Crystal record: Cd6S3Se2Te (Cm)

The starting structure is that of CdSe (P6_3mc), with 1/2 of the Se replaced by S and 1/6 of the Se replaced by Te in one ordered arrangement.

The geometry is from PBEsol (VASP, 450 eV cutoff) under symmetry constraints. Values from the machine-learned potential PET-MAD-S 1.6+D3(BJ) follow a separate relaxation.

Computing times, on virtual CPUs of a shared server
Method | k-points | One run
PBEsol (VASP) | 6×4×6 | 2.8 min on 6 CPUs
PET-MAD-S 1.6+D3(BJ) | n/a | under 1 s on 1 CPU
One run is the wall time to compute the 12-atom cell from scratch, at fixed geometry with those k-points, plus any analysis of its bands, orbitals and charges, which differs between methods.

Spin-orbit coupling is left out of the properties listed below, though the crystal holds Te. The formation energy's elemental references include the S8 molecule.

The crystal is monoclinic (Cm). Its primitive cell in POSCAR format:
Cd6S3Se2Te
1.0
4.2655 0 0
0 6.9486 0
-2.1328 -0.0186 11.0778
S Se Cd Te
3 2 6 1
Direct
0.783 0.8759 0.5661
0.4403 0.882 0.8807
0.8934 0.3793 0.7867
0.1102 0.8762 0.2204
0.5493 0.3725 0.0986
0.1051 0.4988 0.2103
0.5501 0.9924 0.1003
0.7881 0.5132 0.5763
0.2269 0.9687 0.4539
0.4398 0.5151 0.8795
0.8901 0.0116 0.7802
0.2235 0.3697 0.447

Property | Method and value
Band gap (eV) | PBEsol gives 0.35
Formation energy (eV/atom) | PBEsol gives −0.541, PET-MAD-S 1.6+D3(BJ) gives −0.747
Volume per atom (Å³) | PBEsol gives 27.36, PET-MAD-S 1.6+D3(BJ) gives 27.51
Bulk modulus (GPa) | PET-MAD-S 1.6+D3(BJ) gives 53
Harmonic-mean electron mass (m_e) | PBEsol gives 0.074
Harmonic-mean hole mass (m_e) | PBEsol gives 0.21

In PBEsol the gap is direct; the valence edge is mainly Te p.

At 0 K, PET-MAD-S 1.6+D3(BJ) finds no imaginary vibration in a supercell of 48 atoms.